Relaxed structures: ScAl3N4

Biaxial strain was applied to ScAl3N4 in the (11-20) plane. Positive strain is tensile. Indices refer to the conventional cell of the ordered crystal (R3m). The atoms and the rest of the lattice relaxed, so that the only stress is the imposed one.

ScAl3N4 (R3m), relaxed in HSE06 (VASP):
{"group": "R3m", "cell": {"a": 3.165, "c": 31.442}, "sites": [["Al", "3a", 0, 0, 0.2458], ["Al", "3a", 0, 0, 0.4997], ["Al", "3a", 0, 0, 0.7536], ["N", "3a", 0, 0, 0.1856], ["N", "3a", 0, 0, 0.4395], ["N", "3a", 0, 0, 0.6936], ["N", "3a", 0, 0, 0.9321], ["Sc", "3a", 0, 0, 0.0001]]}

ScAl3N4 (R3m), -0.75% biaxial strain in the (11-20) plane, relaxed in HSE06 (VASP):
{"group": "Cm", "cell": {"a": 5.44, "b": 3.18, "c": 10.559, "beta": 99.89}, "sites": [["Al", "2a", 0.2434, 0, 0.7377], ["Al", "2a", 0.2553, 0.5, 0.2609], ["Al", "2a", 0.4995, 0, 0.4994], ["N", "2a", 0.184, 0, 0.5566], ["N", "2a", 0.1959, 0.5, 0.0806], ["N", "2a", 0.4282, 0.5, 0.7961], ["N", "2a", 0.4399, 0, 0.3184], ["Sc", "2a", 0.0038, 0, 0.0004]]}

ScAl3N4 (R3m), -0.75% biaxial strain in the (11-20) plane, relaxed in PBEsol (VASP):
{"group": "Cm", "cell": {"a": 5.443, "b": 3.182, "c": 10.571, "beta": 99.88}, "sites": [["Al", "2a", 0.2434, 0, 0.7385], ["Al", "2a", 0.2554, 0.5, 0.2606], ["Al", "2a", 0.4995, 0, 0.4996], ["N", "2a", 0.1839, 0, 0.5568], ["N", "2a", 0.1959, 0.5, 0.0799], ["N", "2a", 0.428, 0.5, 0.7966], ["N", "2a", 0.4399, 0, 0.3181], ["Sc", "2a", 0.0039, 0, 0.9998]]}

ScAl3N4 (R3m), -0.75% biaxial strain in the (11-20) plane, relaxed in r2SCAN (VASP):
{"group": "Cm", "cell": {"a": 5.442, "b": 3.181, "c": 10.58, "beta": 99.87}, "sites": [["Al", "2a", 0.2432, 0, 0.7376], ["Al", "2a", 0.2554, 0.5, 0.2612], ["Al", "2a", 0.4994, 0, 0.4995], ["N", "2a", 0.1839, 0, 0.5566], ["N", "2a", 0.1963, 0.5, 0.0813], ["N", "2a", 0.4278, 0.5, 0.7953], ["N", "2a", 0.4401, 0, 0.3186], ["Sc", "2a", 0.0038, 0, 0]]}

ScAl3N4 (R3m), -1.5% biaxial strain in the (11-20) plane, relaxed in HSE06 (VASP):
{"group": "Cm", "cell": {"a": 5.399, "b": 3.196, "c": 10.479, "beta": 99.89}, "sites": [["Al", "2a", 0.2406, 0, 0.7379], ["Al", "2a", 0.2572, 0.5, 0.2611], ["Al", "2a", 0.4991, 0, 0.4996], ["N", "2a", 0.1821, 0, 0.5564], ["N", "2a", 0.1986, 0.5, 0.0804], ["N", "2a", 0.4237, 0.5, 0.7959], ["N", "2a", 0.4404, 0, 0.3181], ["Sc", "2a", 0.0082, 0, 0.0005]]}

ScAl3N4 (R3m), -1.5% biaxial strain in the (11-20) plane, relaxed in PBEsol (VASP):
{"group": "Cm", "cell": {"a": 5.402, "b": 3.2, "c": 10.491, "beta": 99.88}, "sites": [["Al", "2a", 0.2403, 0, 0.7388], ["Al", "2a", 0.2576, 0.5, 0.2608], ["Al", "2a", 0.4992, 0, 0.4999], ["N", "2a", 0.1819, 0, 0.5566], ["N", "2a", 0.1989, 0.5, 0.0797], ["N", "2a", 0.423, 0.5, 0.7964], ["N", "2a", 0.4405, 0, 0.3179], ["Sc", "2a", 0.0086, 0, 0]]}

ScAl3N4 (R3m), -1.5% biaxial strain in the (11-20) plane, relaxed in r2SCAN (VASP):
{"group": "Cm", "cell": {"a": 5.401, "b": 3.197, "c": 10.5, "beta": 99.87}, "sites": [["Al", "2a", 0.2402, 0, 0.7379], ["Al", "2a", 0.2575, 0.5, 0.2613], ["Al", "2a", 0.499, 0, 0.4997], ["N", "2a", 0.182, 0, 0.5564], ["N", "2a", 0.1993, 0.5, 0.081], ["N", "2a", 0.423, 0.5, 0.7952], ["N", "2a", 0.4406, 0, 0.3183], ["Sc", "2a", 0.0085, 0, 0.0001]]}

ScAl3N4 (R3m), -2.25% biaxial strain in the (11-20) plane, relaxed in HSE06 (VASP):
{"group": "Cm", "cell": {"a": 5.358, "b": 3.214, "c": 10.399, "beta": 99.89}, "sites": [["Al", "2a", 0.2374, 0, 0.7382], ["Al", "2a", 0.2595, 0.5, 0.2614], ["Al", "2a", 0.4987, 0, 0.4999], ["N", "2a", 0.18, 0, 0.5562], ["N", "2a", 0.2017, 0.5, 0.0801], ["N", "2a", 0.4187, 0.5, 0.7957], ["N", "2a", 0.441, 0, 0.3179], ["Sc", "2a", 0.0131, 0, 0.0006]]}

ScAl3N4 (R3m), -2.25% biaxial strain in the (11-20) plane, relaxed in PBEsol (VASP):
{"group": "Cm", "cell": {"a": 5.361, "b": 3.219, "c": 10.411, "beta": 99.88}, "sites": [["Al", "2a", 0.2371, 0, 0.7391], ["Al", "2a", 0.26, 0.5, 0.2611], ["Al", "2a", 0.4988, 0, 0.5002], ["N", "2a", 0.1797, 0, 0.5564], ["N", "2a", 0.202, 0.5, 0.0794], ["N", "2a", 0.4177, 0.5, 0.7962], ["N", "2a", 0.4411, 0, 0.3176], ["Sc", "2a", 0.0136, 0, 0.0001]]}

ScAl3N4 (R3m), -2.25% biaxial strain in the (11-20) plane, relaxed in r2SCAN (VASP):
{"group": "Cm", "cell": {"a": 5.36, "b": 3.215, "c": 10.42, "beta": 99.87}, "sites": [["Al", "2a", 0.2369, 0, 0.7382], ["Al", "2a", 0.2597, 0.5, 0.2616], ["Al", "2a", 0.4986, 0, 0.5], ["N", "2a", 0.1799, 0, 0.5562], ["N", "2a", 0.2023, 0.5, 0.0807], ["N", "2a", 0.4179, 0.5, 0.7951], ["N", "2a", 0.4412, 0, 0.3181], ["Sc", "2a", 0.0134, 0, 0.0002]]}

ScAl3N4 (R3m), -2.25% biaxial strain in the (11-20) plane, other dimensions held, relaxed in HSE06 (VASP):
{"group": "Cm", "cell": {"a": 5.358, "b": 3.165, "c": 10.399, "beta": 99.89}, "sites": [["Al", "2a", 0.2398, 0, 0.7379], ["Al", "2a", 0.2576, 0.5, 0.2614], ["Al", "2a", 0.4989, 0, 0.4997], ["N", "2a", 0.1818, 0, 0.5563], ["N", "2a", 0.1997, 0.5, 0.0806], ["N", "2a", 0.4228, 0.5, 0.7957], ["N", "2a", 0.4406, 0, 0.3182], ["Sc", "2a", 0.0088, 0, 0.0001]]}

ScAl3N4 (R3m), -2.25% biaxial strain in the (11-20) plane, other dimensions held, relaxed in PBEsol (VASP):
{"group": "Cm", "cell": {"a": 5.361, "b": 3.166, "c": 10.411, "beta": 99.88}, "sites": [["Al", "2a", 0.2396, 0, 0.7387], ["Al", "2a", 0.2578, 0.5, 0.2611], ["Al", "2a", 0.4989, 0, 0.5], ["N", "2a", 0.1816, 0, 0.5566], ["N", "2a", 0.2, 0.5, 0.08], ["N", "2a", 0.4222, 0.5, 0.7962], ["N", "2a", 0.4407, 0, 0.318], ["Sc", "2a", 0.0091, 0, 0.9995]]}

ScAl3N4 (R3m), -2.25% biaxial strain in the (11-20) plane, other dimensions held, relaxed in r2SCAN (VASP):
{"group": "Cm", "cell": {"a": 5.36, "b": 3.166, "c": 10.42, "beta": 99.87}, "sites": [["Al", "2a", 0.2395, 0, 0.7379], ["Al", "2a", 0.2577, 0.5, 0.2616], ["Al", "2a", 0.4988, 0, 0.4998], ["N", "2a", 0.1817, 0, 0.5564], ["N", "2a", 0.2002, 0.5, 0.0813], ["N", "2a", 0.4222, 0.5, 0.7951], ["N", "2a", 0.4408, 0, 0.3184], ["Sc", "2a", 0.009, 0, 0.9996]]}
